Relaxed structures: TaCo3Al2

In TaCo3Al2, a fraction x of the Co atoms was replaced by Ni. Every composition used one cell of 12 atoms with 6 of these sites, and the atoms and the lattice relaxed.

TaCo3Al2 (P4/mmm), relaxed in N12 (VASP):
{"group": "P4/mmm", "cell": {"a": 2.777, "c": 9.349}, "sites": [["Al", "2g", 0, 0, 0.3451], ["Co", "1d", 0.5, 0.5, 0.5], ["Co", "2h", 0.5, 0.5, 0.1908], ["Ta", "1a", 0, 0, 0]]}

TaCo3Al2 (P4/mmm), relaxed in HSE06 (our DFT code):
{"group": "P4/mmm", "cell": {"a": 2.773, "c": 9.346}, "sites": [["Al", "2g", 0, 0, 0.3453], ["Co", "1d", 0.5, 0.5, 0.5], ["Co", "2h", 0.5, 0.5, 0.194], ["Ta", "1a", 0, 0, 0]]}

TaCo3Al2 (P4/mmm), relaxed in HSE12s (our DFT code):
{"group": "P4/mmm", "cell": {"a": 2.767, "c": 9.301}, "sites": [["Al", "2g", 0, 0, 0.3452], ["Co", "1d", 0.5, 0.5, 0.5], ["Co", "2h", 0.5, 0.5, 0.1956], ["Ta", "1a", 0, 0, 0]]}

Ta2Co5NiAl4 (I4/mmm), relaxed in PBEsol (our DFT code):
{"group": "I4/mmm", "cell": {"a": 3.939, "c": 18.737}, "sites": [["Al", "8g", 0, 0.5, 0.079], ["Co", "2a", 0, 0, 0], ["Co", "4e", 0, 0, 0.1545], ["Co", "4e", 0, 0, 0.3444], ["Ni", "2b", 0, 0, 0.5], ["Ta", "4d", 0, 0.5, 0.25]]}

Ta2Co5NiAl4 (I4/mmm), relaxed in N12 (VASP):
{"group": "I4/mmm", "cell": {"a": 3.937, "c": 18.698}, "sites": [["Al", "8g", 0, 0.5, 0.0781], ["Co", "2a", 0, 0, 0], ["Co", "4e", 0, 0, 0.1547], ["Co", "4e", 0, 0, 0.345], ["Ni", "2b", 0, 0, 0.5], ["Ta", "4d", 0, 0.5, 0.25]]}

Ta2Co5NiAl4 (I4/mmm), relaxed in HSE06 (our DFT code):
{"group": "I4/mmm", "cell": {"a": 3.924, "c": 18.793}, "sites": [["Al", "8g", 0, 0.5, 0.0799], ["Co", "2a", 0, 0, 0], ["Co", "4e", 0, 0, 0.1525], ["Co", "4e", 0, 0, 0.3465], ["Ni", "2b", 0, 0, 0.5], ["Ta", "4d", 0, 0.5, 0.25]]}

Ta2Co3Ni3Al4 (I4/mmm), relaxed in PBEsol (our DFT code):
{"group": "I4/mmm", "cell": {"a": 3.959, "c": 18.713}, "sites": [["Al", "8g", 0, 0.5, 0.0779], ["Co", "2b", 0, 0, 0.5], ["Co", "4e", 0, 0, 0.1563], ["Ni", "2a", 0, 0, 0], ["Ni", "4e", 0, 0, 0.3482], ["Ta", "4d", 0, 0.5, 0.25]]}

Ta2Co3Ni3Al4 (I4/mmm), relaxed in N12 (VASP):
{"group": "I4/mmm", "cell": {"a": 3.949, "c": 18.733}, "sites": [["Al", "8g", 0, 0.5, 0.0774], ["Co", "2b", 0, 0, 0.5], ["Co", "4e", 0, 0, 0.1555], ["Ni", "2a", 0, 0, 0], ["Ni", "4e", 0, 0, 0.3481], ["Ta", "4d", 0, 0.5, 0.25]]}

Ta2Co3Ni3Al4 (I4/mmm), relaxed in HSE06 (our DFT code):
{"group": "I4/mmm", "cell": {"a": 3.933, "c": 18.918}, "sites": [["Al", "8g", 0, 0.5, 0.0775], ["Co", "2b", 0, 0, 0.5], ["Co", "4e", 0, 0, 0.1546], ["Ni", "2a", 0, 0, 0], ["Ni", "4e", 0, 0, 0.3506], ["Ta", "4d", 0, 0.5, 0.25]]}

Ta2Co3Ni3Al4 (I4/mmm), relaxed in HSE12s (our DFT code):
{"group": "I4/mmm", "cell": {"a": 3.912, "c": 19.111}, "sites": [["Al", "8g", 0, 0.5, 0.0782], ["Co", "2b", 0, 0, 0.5], ["Co", "4e", 0, 0, 0.1571], ["Ni", "2a", 0, 0, 0], ["Ni", "4e", 0, 0, 0.351], ["Ta", "4d", 0, 0.5, 0.25]]}

Ta2CoNi5Al4 (I4/mmm), relaxed in PBEsol (our DFT code):
{"group": "I4/mmm", "cell": {"a": 3.971, "c": 18.756}, "sites": [["Al", "8g", 0, 0.5, 0.0773], ["Co", "2a", 0, 0, 0], ["Ni", "2b", 0, 0, 0.5], ["Ni", "4e", 0, 0, 0.1525], ["Ni", "4e", 0, 0, 0.346], ["Ta", "4d", 0, 0.5, 0.25]]}

Ta2CoNi5Al4 (I4/mmm), relaxed in N12 (VASP):
{"group": "I4/mmm", "cell": {"a": 3.955, "c": 18.829}, "sites": [["Al", "8g", 0, 0.5, 0.0767], ["Co", "2a", 0, 0, 0], ["Ni", "2b", 0, 0, 0.5], ["Ni", "4e", 0, 0, 0.1525], ["Ni", "4e", 0, 0, 0.3471], ["Ta", "4d", 0, 0.5, 0.25]]}

Ta2CoNi5Al4 (I4/mmm), relaxed in HSE06 (our DFT code):
{"group": "I4/mmm", "cell": {"a": 3.983, "c": 18.682}, "sites": [["Al", "8g", 0, 0.5, 0.0773], ["Co", "2a", 0, 0, 0], ["Ni", "2b", 0, 0, 0.5], ["Ni", "4e", 0, 0, 0.1502], ["Ni", "4e", 0, 0, 0.3479], ["Ta", "4d", 0, 0.5, 0.25]]}

TaNi3Al2 (P4/mmm), relaxed in r2SCAN (our DFT code):
{"group": "P4/mmm", "cell": {"a": 2.832, "c": 9.332}, "sites": [["Al", "2g", 0, 0, 0.3444], ["Ni", "1d", 0.5, 0.5, 0.5], ["Ni", "2h", 0.5, 0.5, 0.1949], ["Ta", "1a", 0, 0, 0]]}

TaNi3Al2 (P4/mmm), relaxed in N12 (VASP):
{"group": "P4/mmm", "cell": {"a": 2.808, "c": 9.39}, "sites": [["Al", "2g", 0, 0, 0.3456], ["Ni", "1d", 0.5, 0.5, 0.5], ["Ni", "2h", 0.5, 0.5, 0.1939], ["Ta", "1a", 0, 0, 0]]}

TaNi3Al2 (P4/mmm), relaxed in HSE06 (our DFT code):
{"group": "P4/mmm", "cell": {"a": 2.837, "c": 9.287}, "sites": [["Al", "2g", 0, 0, 0.344], ["Ni", "1d", 0.5, 0.5, 0.5], ["Ni", "2h", 0.5, 0.5, 0.1972], ["Ta", "1a", 0, 0, 0]]}
